Relaxed structures: BaSrTi2O6

Biaxial strain was applied to BaSrTi2O6 in the (100) plane. Positive strain is tensile. The atoms and the rest of the lattice relaxed, so that the only stress is the imposed one.

BaSrTi2O6 (P4/mmm), unstable to distortion according to a learned potential, relaxed in PBE (VASP):
{"group": "P4/mmm", "cell": {"a": 3.988, "c": 7.972}, "sites": [["Ba", "1c", 0.5, 0.5, 0], ["O", "1a", 0, 0, 0], ["O", "1b", 0, 0, 0.5], ["O", "4i", 0, 0.5, 0.2586], ["Sr", "1d", 0.5, 0.5, 0.5], ["Ti", "2g", 0, 0, 0.2553]]}

BaSrTi2O6 (P4/mmm), -2.4% biaxial strain in the (100) plane, relaxed in PBE (VASP):
{"group": "Pmmm", "cell": {"a": 3.893, "b": 4.06, "c": 7.781}, "sites": [["Ba", "1f", 0.5, 0.5, 0], ["O", "1a", 0, 0, 0], ["O", "1c", 0, 0, 0.5], ["O", "2r", 0, 0.5, 0.2599], ["O", "2s", 0.5, 0, 0.2573], ["Sr", "1h", 0.5, 0.5, 0.5], ["Ti", "2q", 0, 0, 0.2546]]}

BaSrTi2O6 (P4/mmm), -1.2% biaxial strain in the (100) plane, relaxed in PBE (VASP):
{"group": "Pmmm", "cell": {"a": 3.94, "b": 4.023, "c": 7.877}, "sites": [["Ba", "1f", 0.5, 0.5, 0], ["O", "1a", 0, 0, 0], ["O", "1c", 0, 0, 0.5], ["O", "2r", 0, 0.5, 0.2592], ["O", "2s", 0.5, 0, 0.258], ["Sr", "1h", 0.5, 0.5, 0.5], ["Ti", "2q", 0, 0, 0.2549]]}

BaSrTi2O6 (P4/mmm), +1.2% biaxial strain in the (100) plane, relaxed in PBE (VASP):
{"group": "Pmmm", "cell": {"a": 3.956, "b": 4.036, "c": 8.068}, "sites": [["Ba", "1f", 0.5, 0.5, 0], ["O", "1a", 0, 0, 0], ["O", "1c", 0, 0, 0.5], ["O", "2r", 0, 0.5, 0.2593], ["O", "2s", 0.5, 0, 0.258], ["Sr", "1h", 0.5, 0.5, 0.5], ["Ti", "2q", 0, 0, 0.2557]]}

BaSrTi2O6 (P4/mmm), +2.4% biaxial strain in the (100) plane, relaxed in PBE (VASP):
{"group": "Pmmm", "cell": {"a": 3.927, "b": 4.084, "c": 8.164}, "sites": [["Ba", "1f", 0.5, 0.5, 0], ["O", "1a", 0, 0, 0], ["O", "1c", 0, 0, 0.5], ["O", "2r", 0, 0.5, 0.26], ["O", "2s", 0.5, 0, 0.2575], ["Sr", "1h", 0.5, 0.5, 0.5], ["Ti", "2q", 0, 0, 0.2562]]}

BaSrTi2O6 (P4/mmm), +2.4% biaxial strain in the (100) plane, other dimensions held, relaxed in PBE (VASP):
{"group": "Pmmm", "cell": {"a": 3.988, "b": 4.084, "c": 8.164}, "sites": [["Ba", "1f", 0.5, 0.5, 0], ["O", "1a", 0, 0, 0], ["O", "1c", 0, 0, 0.5], ["O", "2r", 0, 0.5, 0.2596], ["O", "2s", 0.5, 0, 0.2581], ["Sr", "1h", 0.5, 0.5, 0.5], ["Ti", "2q", 0, 0, 0.2562]]}
